Orthorhombic Gd3GaSb3 from first principles

The starting structure is that of Sr3AlSb3 (Cmce), with Sr replaced by Gd, and Al replaced by Ga.

VASP relaxed the atoms and the lattice in PBE+U, with PBE PAW potentials (Ga_d, Sb, Gd), a 520 eV cutoff, Gaussian smearing of 0.1 eV, U = 6 eV on Gd f and 4×4×2 k-points along the computed cell's own vectors. The spins are collinear and spin–orbit coupling is left out, so no moment has an orbital part. An atom's moment is the part within a sphere round it, so the atoms' moments needn't add up to the cell's. In a test, a search of spin orders like the one below ended with antiparallel spins for three in four known antiferromagnets, and with parallel ones for seven in eight ferromagnets.

Computing times, on virtual CPUs of a shared Intel Xeon server
Method | k-points | Work | Runs | Total CPU time
PBE+U (VASP) | 4×4×2 | 1 cell of 28 atoms, relaxed | 5 | 84 h
A total includes any relaxation, mostly from another method's geometry, and further runs for band edges, spin states, other properties or references, whose cells and meshes can differ.

The PBE+U formation energy is against the pure elements, each relaxed by the same method, and has no fitted corrections. In a test on known compounds, such values lay typically 0.05 eV per atom from measured enthalpies, and over 0.18 in one case of ten. It doesn't show whether the crystal is stable against other compounds.

Net spin moment of the 28-atom cell: PBE+U gives 87.76 μB
Formation energy: PBE+U gives −0.740 eV/atom
Volume: PBE+U gives 29.02 Å³ per atom

In PBE+U the state given has parallel spins, and no gap or one of under 0.1 eV. Its spins started with sizes of 7 μB on Gd. The crystal was first relaxed from a start with parallel spins, and two other patterns of signs were then tried at that geometry. The first state is the one given. The nearest other had antiparallel spins that don't cancel, with a net moment of 73.12 μB for this cell, and lay 3 meV per atom of Gd above it. So small a difference leaves the true order open. The relaxation kept the symmetry of the atoms and their starting spins. Any distortions of under 0.02 Å were then averaged out.

The crystal is orthorhombic (Cmce). Its 28-atom cell in POSCAR format:
Gd3GaSb3
1.0
9.6663 -3.2453 0
9.6663 3.2453 0
0 0 12.9505
Ga Sb Gd
4 12 12
Direct
0.9151 0.9151 0
0.5849 0.5849 0.5
0.0849 0.0849 0
0.4151 0.4151 0.5
0.2546 0.7454 0.373
0.7546 0.2454 0.127
0.2454 0.7546 0.873
0.7454 0.2546 0.627
0.5918 0.0708 0.8715
0.4292 0.9082 0.6285
0.9082 0.4292 0.3715
0.0708 0.5918 0.1285
0.4082 0.9292 0.1285
0.5708 0.0918 0.3715
0.0918 0.5708 0.6285
0.9292 0.4082 0.8715
0.7858 0.2142 0.3619
0.2858 0.7142 0.1381
0.7142 0.2858 0.8619
0.2142 0.7858 0.6381
0.1081 0.5501 0.8703
0.9499 0.3919 0.6297
0.3919 0.9499 0.3703
0.5501 0.1081 0.1297
0.8919 0.4499 0.1297
0.0501 0.6081 0.3703
0.6081 0.0501 0.6297
0.4499 0.8919 0.8703

Spin moments in μB, in the same order of atoms:
PBE+U: 0.06 0.06 0.06 0.06 −0.04 −0.04 −0.04 −0.04 −0.04 −0.04 −0.04 −0.04 −0.04 −0.04 −0.04 −0.04 6.98 6.98 6.98 6.98 6.96 6.96 6.96 6.96 6.96 6.96 6.96 6.96